Crystal record: CrCu2 (Pnma)

This crystal was modelled from CrRh2 (Pnma) by replacing Rh by Cu.

Method
Our DFT code relaxed the cell in PBEsol, with our DFT code's soft PAW datasets, plane waves to 420 eV, Gaussian smearing of 0.1 eV. A copy was also relaxed with the machine-learned potential MACE-MPA-0.

Computing times, on virtual CPUs of a shared AMD EPYC server
Method | k-points | One run
PBEsol (our DFT code) | 7×8×4 | 65 s on 1 CPU
TM (VASP) | 7×8×4 | not given
MACE-MPA-0 | n/a | under 1 s on 1 CPU
One run is the wall time to compute the 12-atom cell from scratch, at fixed geometry with those k-points, plus any analysis of its bands, orbitals and charges, which differs between methods.

The properties listed below are for a state without spin. A further run found that under PBEsol a magnetic state lies lower, so the missing moment comes from the set-up and isn't that functional's prediction. Bulk CrCu2 was computed without spin, since parallel spins gain little or nothing in it. At its relaxed geometry under PBEsol, an antiparallel start keeps its moments and ends about 120 meV per magnetic atom lower, so the moment, gap and stability given are not the ground state's. The density of states is a broadened average over interpolated bands, and can be 20% or more from the value at the Fermi level itself.

Structure
The crystal is orthorhombic (Pnma). Its primitive cell in fractional coordinates:
a, b, c = 4.22, 4.191, 7.707 Å; α, β, γ = 90°, 90°, 90°
Cr 0.6641 0.25 0.6771
Cr 0.3359 0.75 0.3229
Cr 0.8359 0.75 0.1771
Cr 0.1641 0.25 0.8229
Cu 0.6809 0.25 0.3375
Cu 0.3191 0.75 0.6625
Cu 0.8191 0.75 0.8375
Cu 0.1809 0.25 0.1625
Cu 0.6751 0.25 0.0067
Cu 0.3249 0.75 0.9933
Cu 0.8249 0.75 0.5067
Cu 0.1751 0.25 0.4933

Stability
At 0 K, PBEsol finds it unstable, with imaginary vibration at the zone centre (down to 81i cm⁻¹). In PBEsol it is unstable against its elements, as long as it has no moment.

Properties
Property | Method and value
Formation energy (eV/atom) | PBEsol gives 0.327, MACE-MPA-0 gives 0.272
Volume per atom (Å³) | PBEsol gives 11.36, MACE-MPA-0 gives 12.86
Bulk modulus (GPa) | MACE-MPA-0 gives 106
Density of states within 0.4 eV of E_F (states/eV per atom) | PBEsol gives 0.92
Highest phonon at Γ (cm⁻¹) | PBEsol gives 299, MACE-MPA-0 gives 238

It has no band gap in PBEsol, and the states at the Fermi level are mainly Cr d. r2SCAN in our DFT code has no result, as its cell changes shape by over a third as it relaxes. The hybrid HSE06 in our DFT code has no result, as its cell changes shape by over a third as it relaxes.